Relaxed structures: TiTa2Ge2

Films of TiTa2Ge2 with (100) faces were cut to different thicknesses. Each has the bulk's composition, and bare surfaces. Indices refer to the conventional cell of the ordered crystal (P4/mbm). The in-plane lattice was held at the bulk's, and all atoms relaxed.

The (100) surface of TiTa2Ge2 (P4/mbm), 6.7 Å film, relaxed in r2SCAN:
10
Lattice="6.7432 0 0 0 3.5677 0 0 0 18.6154" pbc="T T F"
Ge 2.469 0 6.578
Ta 4.537 1.784 6.733
Ti 6.7 0 7.558
Ge 4.241 0 8.598
Ta 2.283 1.784 8.754
Ta 5.655 1.784 9.862
Ge 0.87 0 10.017
Ti 3.328 0 11.057
Ta 1.165 1.784 11.882
Ge 5.84 0 12.037

The (100) surface of TiTa2Ge2 (P4/mbm), 6.7 Å film, relaxed in PBEsol:
10
Lattice="6.7155 0 0 0 3.5442 0 0 0 18.6154" pbc="T T F"
Ge 2.46 0 6.58
Ta 4.54 1.772 6.742
Ti 6.665 0 7.58
Ge 4.216 0 8.598
Ta 2.265 1.772 8.759
Ta 5.623 1.772 9.856
Ge 0.859 0 10.018
Ti 3.307 0 11.036
Ta 1.182 1.772 11.874
Ge 5.818 0 12.036

The (100) surface of TiTa2Ge2 (P4/mbm), 10.1 Å film, relaxed in r2SCAN:
15
Lattice="6.7432 0 0 0 3.5677 0 0 0 21.9732" pbc="T T F"
Ge 2.485 0 6.573
Ta 4.614 1.784 6.707
Ti 6.742 0 7.575
Ge 4.267 0 8.536
Ta 2.306 1.784 8.768
Ta 5.618 1.784 9.867
Ge 0.9 0 10.057
Ti 3.372 0 10.987
Ge 5.843 0 11.917
Ta 1.126 1.784 12.107
Ta 4.437 1.784 13.205
Ge 2.476 0 13.437
Ti 0.001 0 14.399
Ta 2.129 1.784 15.266
Ge 4.258 0 15.401

The (100) surface of TiTa2Ge2 (P4/mbm), 10.1 Å film, relaxed in PBEsol:
15
Lattice="6.7155 0 0 0 3.5442 0 0 0 21.9732" pbc="T T F"
Ge 2.486 0 6.582
Ta 4.628 1.772 6.723
Ti 0.001 0 7.605
Ge 4.248 0 8.546
Ta 2.294 1.772 8.778
Ta 5.598 1.772 9.867
Ge 0.901 0 10.063
Ti 3.358 0 10.987
Ge 5.814 0 11.91
Ta 1.117 1.772 12.107
Ta 4.421 1.772 13.195
Ge 2.468 0 13.427
Ti 6.715 0 14.368
Ta 2.087 1.772 15.25
Ge 4.23 0 15.391

The (100) surface of TiTa2Ge2 (P4/mbm), 13.4 Å film, relaxed in r2SCAN:
20
Lattice="6.7432 0 0 0 3.5677 0 0 0 25.3309" pbc="T T F"
Ge 2.453 0 6.571
Ta 4.594 1.784 6.703
Ti 6.721 0 7.563
Ge 4.246 0 8.526
Ta 2.292 1.784 8.775
Ta 5.599 1.784 9.852
Ge 0.886 0 10.048
Ti 3.357 0 10.982
Ge 5.827 0 11.88
Ta 1.114 1.784 12.105
Ta 4.485 1.784 13.226
Ge 2.455 0 13.451
Ti 6.728 0 14.349
Ge 4.257 0 15.283
Ta 2.228 1.784 15.479
Ta 5.664 1.784 16.556
Ge 0.875 0 16.805
Ti 3.349 0 17.768
Ta 1.222 1.784 18.628
Ge 5.825 0 18.76

The (100) surface of TiTa2Ge2 (P4/mbm), 13.4 Å film, relaxed in PBEsol:
20
Lattice="6.7155 0 0 0 3.5442 0 0 0 25.3309" pbc="T T F"
Ge 2.452 0 6.587
Ta 4.603 1.772 6.727
Ti 6.692 0 7.602
Ge 4.224 0 8.544
Ta 2.277 1.772 8.792
Ta 5.576 1.772 9.86
Ge 0.882 0 10.061
Ti 3.338 0 10.989
Ge 5.793 0 11.885
Ta 1.099 1.772 12.11
Ta 4.457 1.772 13.221
Ge 2.436 0 13.446
Ti 6.696 0 14.342
Ge 4.239 0 15.27
Ta 2.218 1.772 15.471
Ta 5.634 1.772 16.539
Ge 0.866 0 16.787
Ti 3.334 0 17.729
Ta 1.246 1.772 18.604
Ge 5.81 0 18.744
